Computed properties of Zr3MoCN3 (P4/mmm)

Zr3MoCN3 was modelled from Ti3HfCN3 (P4/mmm; itself made from TiN by substitution) by replacing Ti by Zr, then replacing Hf by Mo.

Method
The geometry is from r2SCAN (our DFT code, 500 eV cutoff) under symmetry constraints. Values from the hybrid HSE06 (our DFT code), PBEsol (our DFT code) and the machine-learned potential MACE-MPA-0 follow a separate relaxation.

Computing times, on virtual CPUs of a shared AMD EPYC server
Method | k-points | One run
r2SCAN (our DFT code) | 8×8×8 | 39 s on 1 CPU
r2SCAN (VASP) | 8×8×8 | not given
PBEsol (our DFT code) | 8×8×8 | 22 s on 1 CPU
MS-PBEl (VASP) | 8×8×8 | not given
r2SCAN (our DFT code, second run) | 8×8×8 | 27 s on 1 CPU
HSE06 (our DFT code) | 7×7×7 | 40 s on 4 CPUs
HSE06 (VASP) | 8×8×8 | not given
MACE-MPA-0 | n/a | under 1 s on 1 CPU
PBEsol+DMFT (w2dynamics) | 10×10×10 | not given
One run is the wall time to compute the 8-atom cell from scratch, at fixed geometry with those k-points, plus any analysis of its bands, orbitals and charges, which differs between methods. HSE06 (VASP) takes its exact exchange from every second k-point along each axis. DMFT's k-points and times are for primitive cells, which can have fewer atoms, and one run covers its bands and all the iterations of its loop.

The formation energy's elemental references include diamond-cubic C. HSE06 tends to make a metal's bands too wide and its moments too large, so a GGA is often nearer to measurement. The density of states is a broadened average over interpolated bands, and can be 20% or more from the value at the Fermi level itself.

Structure
Tetragonal, P4/mmm (No. 123), with a = 4.580 Å, c = 4.477 Å
C 1b (0, 0, 1/2)
N 1d (1/2, 1/2, 1/2), 2f (0, 1/2, 0)
Zr 2e (0, 1/2, 1/2), 1c (1/2, 1/2, 0)
Mo 1a (0, 0, 0)

Properties
Formation energy (eV/atom): r2SCAN gives −1.339, HSE06 gives −1.240, PBEsol gives −1.320, MACE-MPA-0 gives −1.245
Volume per atom (Å³): r2SCAN gives 11.74, HSE06 gives 11.54, PBEsol gives 11.46, MACE-MPA-0 gives 11.79
Bulk modulus (GPa): HSE06 gives 283, PBEsol gives 280, MACE-MPA-0 gives 287
Density of states at E_F (states/eV per atom): r2SCAN gives 0.47, HSE06 gives 0.37, PBEsol gives 0.49
Shear modulus (GPa): HSE06 gives 166, PBEsol gives 157, MACE-MPA-0 gives 146
Debye temperature from elasticity (K): HSE06 gives 682, PBEsol gives 665, MACE-MPA-0 gives 644
Highest phonon at Γ (cm⁻¹): PBEsol gives 577, MACE-MPA-0 gives 468

It has no band gap in r2SCAN, and the states at the Fermi level are mainly Mo d and Zr d. It has none in HSE06 either. Dynamical mean-field theory (PBEsol+DMFT in w2dynamics; U = 3.7 eV and J = 0.53 eV on Mo d; a static U of 6 eV on N p) describes the paramagnet at 600 K. Such results depend on U and J, and some true Mott insulators stay metals. The paramagnet is a Fermi liquid. It has a mass enhancement of 1.2 and no large unscreened d moment.

Stability
At 0 K, PBEsol finds no imaginary vibration at the zone centre, though HSE06 finds it unstable, with imaginary vibration at the zone centre (down to 61i cm⁻¹).